Relaxed structures: InGa3O6

Biaxial strain was applied to InGa3O6 in the (0001) plane. Positive strain is tensile. The atoms and the rest of the lattice relaxed, so that the only stress is the imposed one.

InGa3O6 (R3), +1% biaxial strain in the (0001) plane, relaxed in LDA (VASP):
{"group": "R3", "cell": {"a": 5.141, "c": 13.443}, "sites": [["Ga", "3a", 0, 0, 0.145], ["Ga", "3a", 0, 0, 0.3577], ["Ga", "3a", 0, 0, 0.853], ["In", "3a", 0, 0, 0.6356], ["O", "9b", 0.0253, 0.3518, 0.4204], ["O", "9b", 0.0606, 0.6982, 0.9158]]}

InGa3O6 (R3), +2% biaxial strain in the (0001) plane, relaxed in LDA (VASP):
{"group": "R3", "cell": {"a": 5.192, "c": 13.332}, "sites": [["Ga", "3a", 0, 0, 0.1461], ["Ga", "3a", 0, 0, 0.6418], ["Ga", "3a", 0, 0, 0.8556], ["In", "3a", 0, 0, 0.365], ["O", "9b", 0.0069, 0.3149, 0.2463], ["O", "9b", 0.0295, 0.636, 0.4176]]}
